Crystal record: Na2CoS2O6 (C2/m)

The starting structure is that of K2MnSe2O6 (R-3m), with Mn replaced by Co, K replaced by Na, and Se replaced by S.

Method
VASP relaxed the atoms and the lattice in PBE+U, with PBE PAW potentials (O, Na_pv, S, Co), a 520 eV cutoff, Gaussian smearing of 0.05 eV, U = 3.32 eV on Co d and 4×4×3 k-points along the computed cell's own vectors. r2SCAN was run once at that geometry, with no U, from the same starting spins. The spins are collinear and spin–orbit coupling is left out, so no moment has an orbital part. An atom's moment is the part within a sphere round it, so the atoms' moments needn't add up to the cell's. In a test, such moments on V to Ni lay typically 0.2 to 0.4 μB from measured ordered moments. In a test, a search of spin orders like the one below ended with antiparallel spins for three in four known antiferromagnets, and with parallel ones for seven in eight ferromagnets.

Computing times, on virtual CPUs of a shared server
Method | k-points | Work | Runs | Total CPU time
PBE+U (VASP) | 4×4×3 | 1 cell of 22 atoms, relaxed | 8 | 3.7 h
r2SCAN (VASP) | 4×4×3 | 1 cell of 22 atoms, fixed geometry | 1 | 47 min
A total includes any relaxation, mostly from another method's geometry, and further runs for band edges, spin states, other properties or references, whose cells and meshes can differ.

The relaxed crystal lies within 0.1 Å of the higher symmetry R-3m. In a test of crystals so near a higher symmetry, about one in twenty had stopped over 1 meV per atom short of its minimum. The PBE+U formation energy is against the pure elements, each relaxed by the same method but with no U on Co. It includes the fitted corrections of Wang et al. (2021) that the Materials Project uses: −0.687 eV for each O and −1.638 eV for each Co. In a test on known compounds, such values lay typically 0.05 eV per atom from measured enthalpies, and over 0.18 in one case of ten. It doesn't show whether the crystal is stable against other compounds.

Structure
The crystal is monoclinic (C2/m). Its 22-atom cell in POSCAR format:
Na2CoS2O6
1.0
5.2558 0 0
0 3.0189 -5.6676
0 6.1253 5.7148
O Na S Co
12 4 4 2
Direct
0.7342 0.2489 0.0072
0.5 0.4871 0.2384
0.2658 0.2489 0.0072
0.2658 0.7511 0.9928
0.7342 0.7511 0.9928
0.5 0.5129 0.7616
0.2342 0.7489 0.5072
0 0.9871 0.7384
0.7658 0.7489 0.5072
0.7658 0.2511 0.4928
0.2342 0.2511 0.4928
0 0.0129 0.2616
0 0.6009 0.2008
0 0.3991 0.7992
0.5 0.1009 0.7008
0.5 0.8991 0.2992
0.5 0.2571 0.1218
0.5 0.7429 0.8782
0 0.7571 0.6218
0 0.2429 0.3782
0 0 0
0.5 0.5 0.5

Spin moments in μB, in the same order of atoms:
PBE+U: 0.03 −0.02 0.03 0.03 0.03 −0.02 −0.03 0.02 −0.03 −0.03 −0.03 0.02 0.00 0.00 0.00 0.00 0.00 0.00 0.00 0.00 2.74 −2.74
r2SCAN: 0.04 −0.02 0.04 0.04 0.04 −0.02 −0.04 0.02 −0.04 −0.04 −0.04 0.02 0.00 0.00 0.00 0.00 0.00 0.00 0.00 0.00 2.71 −2.71

Results
Net spin moment of the 22-atom cell: PBE+U gives 0.00 μB, r2SCAN gives 0.00 μB
Formation energy: PBE+U gives −1.811 eV/atom
Volume: PBE+U gives 12.42 Å³ per atom

In PBE+U the state given has antiparallel spins that cancel, and a gap at the computed k-points. Its spins started with sizes of 4 μB on Co. The cell was doubled to hold this order. The crystal was first relaxed from a start with parallel spins, and two other patterns of signs were then tried at that geometry. The lower lay 6 meV per atom of Co below the first state, so it was relaxed in its turn and is the one given. The first had parallel spins, with a net moment of 6.00 μB for this cell. So small a difference leaves the true order open. The relaxation kept the symmetry of the atoms and their starting spins. Any distortions of under 0.02 Å were then averaged out. The crystal started in the space group R-3m and ended in C2/m. That change may belong to this one state at 0 K, and need not be seen in a sample.